Relaxed structures: RbPbTlBr6

Films of RbPbTlBr6 with (11-20) faces were cut to different thicknesses. Each has the bulk's composition, and bare surfaces. The in-plane lattice was held at the bulk's, and all atoms relaxed.

RbPbTlBr6 (P312), relaxed in PBEsol (GPAW):
{"group": "P312", "cell": {"a": 7.515, "c": 7.244}, "sites": [["Br", "6l", 0.0251, 0.3846, 0.2744], ["Pb", "1f", "2/3", "1/3", 0.5], ["Rb", "1a", 0, 0, 0], ["Tl", "1d", "1/3", "2/3", 0.5]]}

RbPbTlBr6 (P312), relaxed in HSE06 (VASP):
{"group": "P312", "cell": {"a": 7.6, "c": 7.463}, "sites": [["Br", "6l", 0.0276, 0.3838, 0.2828], ["Pb", "1f", "2/3", "1/3", 0.5], ["Rb", "1a", 0, 0, 0], ["Tl", "1d", "1/3", "2/3", 0.5]]}

The (11-20) surface of RbPbTlBr6 (P312), 3.8 Å film, relaxed in r2SCAN (VASP):
9
Lattice="7.314 0 0 0 13.1265 0 0 0 16.0764" pbc="T T F"
Br 4.702 0.425 6.304
Br 1.867 3.613 6.942
Br 1.908 9.148 6.956
Tl 3.657 2.1 8.038
Rb 0 6.505 8.038
Pb 3.657 10.966 8.038
Br 5.447 3.613 9.134
Br 5.406 9.148 9.12
Br 2.612 0.425 9.772

The (11-20) surface of RbPbTlBr6 (P312), 3.8 Å film, relaxed in PBEsol (GPAW):
9
Lattice="7.2451 0 0 0 13.0158 0 0 0 16.0764" pbc="T T F"
Br 4.591 0.382 6.279
Br 1.794 3.554 7.009
Br 1.87 9.102 6.96
Tl 3.623 2.063 8.038
Rb 0 6.513 8.038
Pb 3.623 10.904 8.038
Br 5.451 3.554 9.067
Br 5.375 9.102 9.116
Br 2.655 0.382 9.797

The (11-20) surface of RbPbTlBr6 (P312), 3.8 Å film, relaxed in HSE06 (VASP):
9
Lattice="7.4673 0 0 0 13.1621 0 0 0 16.0764" pbc="T T F"
Br 4.736 0.44 6.296
Br 1.935 3.612 6.974
Br 1.964 9.171 6.999
Tl 3.734 2.109 8.038
Rb 0 6.53 8.038
Pb 3.734 10.981 8.038
Br 5.532 3.612 9.102
Br 5.503 9.171 9.078
Br 2.731 0.44 9.781

The (11-20) surface of RbPbTlBr6 (P312), 7.5 Å film, relaxed in r2SCAN (VASP):
18
Lattice="7.314 0 0 0 13.1265 0 0 0 19.8357" pbc="T T F"
Br 1.523 3.608 6.508
Br 1.815 8.793 7.56
Br 1.263 12.89 7.655
Pb 3.446 10.93 7.943
Br 5.014 1.005 8.006
Tl 2.707 2.138 8.246
Rb 0.505 5.949 9.037
Br 4.214 4.717 9.128
Br 5.811 9.039 9.262
Br 1.503 2.476 10.574
Br 3.1 11.28 10.708
Rb 6.809 12.512 10.798
Tl 4.607 8.702 11.589
Br 2.3 7.568 11.83
Pb 3.868 4.367 11.892
Br 6.051 6.327 12.181
Br 5.499 2.23 12.276
Br 5.791 10.171 13.328

The (11-20) surface of RbPbTlBr6 (P312), 7.5 Å film, relaxed in PBEsol (GPAW):
18
Lattice="7.2451 0 0 0 13.0158 0 0 0 19.8357" pbc="T T F"
Br 1.583 3.601 6.563
Br 1.603 8.798 7.463
Br 1.201 12.845 7.759
Br 4.971 0.858 8.044
Pb 3.318 10.839 7.969
Tl 2.737 2.13 8.315
Rb 0.542 5.943 8.989
Br 4.309 4.571 9.106
Br 5.665 8.986 9.18
Br 1.58 2.479 10.656
Br 2.936 11.079 10.73
Rb 6.703 12.451 10.847
Tl 4.509 8.637 11.52
Br 2.274 7.366 11.792
Pb 3.927 4.332 11.867
Br 6.045 6.337 12.077
Br 5.642 2.29 12.373
Br 5.662 10.108 13.272

The (11-20) surface of RbPbTlBr6 (P312), 7.5 Å film, relaxed in HSE06 (VASP):
18
Lattice="7.4673 0 0 0 13.1621 0 0 0 19.8357" pbc="T T F"
Br 1.872 3.82 6.559
Br 1.49 8.887 7.362
Br 1.218 13.031 7.47
Br 5.029 0.862 7.887
Pb 3.25 10.873 7.944
Tl 2.765 2.035 8.128
Rb 0.527 6.071 9.081
Br 4.743 4.62 9.208
Br 5.632 9.03 9.299
Br 1.836 2.449 10.537
Br 2.724 11.201 10.627
Rb 6.94 12.652 10.755
Tl 4.703 8.616 11.708
Pb 4.218 4.292 11.892
Br 2.439 7.443 11.949
Br 6.249 6.45 12.366
Br 5.977 2.306 12.473
Br 5.595 10.401 13.277

The (11-20) surface of RbPbTlBr6 (P312), 11.3 Å film, relaxed in r2SCAN (VASP):
27
Lattice="7.314 0 0 0 13.1265 0 0 0 23.595" pbc="T T F"
Br 1.82 3.37 6.208
Br 0.99 9.088 7.119
Br 0.885 13.122 8.045
Pb 2.798 10.855 8.155
Tl 2.626 2.199 8.344
Rb 0.167 5.992 8.28
Br 4.399 4.443 8.871
Br 4.466 0.611 9.293
Br 4.788 8.745 9.35
Br 1.079 3.099 10.364
Br 1.828 10.569 10.83
Br 1.819 6.616 11.25
Rb 0 0.169 11.798
Pb 3.657 4.415 11.798
Tl 3.657 8.644 11.798
Br 5.495 6.616 12.345
Br 5.486 10.569 12.765
Br 6.235 3.099 13.231
Br 2.527 8.745 14.245
Br 2.848 0.611 14.302
Br 2.915 4.443 14.724
Tl 4.688 2.199 15.251
Rb 7.147 5.992 15.315
Pb 4.516 10.855 15.44
Br 6.429 13.122 15.55
Br 6.324 9.088 16.476
Br 5.494 3.37 17.387

The (11-20) surface of RbPbTlBr6 (P312), 11.3 Å film, relaxed in PBEsol (GPAW):
27
Lattice="7.2451 0 0 0 13.0158 0 0 0 23.595" pbc="T T F"
Br 1.562 3.388 6.298
Br 0.834 9.017 7.201
Pb 2.689 10.745 8.193
Br 0.794 12.999 8.208
Tl 2.541 2.191 8.338
Rb 0.128 5.944 8.384
Br 4.522 0.602 8.818
Br 4.261 4.435 8.876
Br 4.668 8.661 9.326
Br 1.102 3.038 10.454
Br 1.797 10.475 10.877
Br 1.757 6.559 11.337
Rb 0 0.143 11.798
Pb 3.623 4.394 11.798
Tl 3.623 8.562 11.798
Br 5.488 6.559 12.258
Br 5.448 10.475 12.718
Br 6.143 3.038 13.141
Br 2.577 8.661 14.269
Br 2.984 4.435 14.719
Br 2.723 0.602 14.777
Rb 7.118 5.944 15.211
Tl 4.704 2.191 15.257
Pb 4.556 10.745 15.402
Br 6.451 12.999 15.387
Br 6.411 9.017 16.394
Br 5.683 3.388 17.297
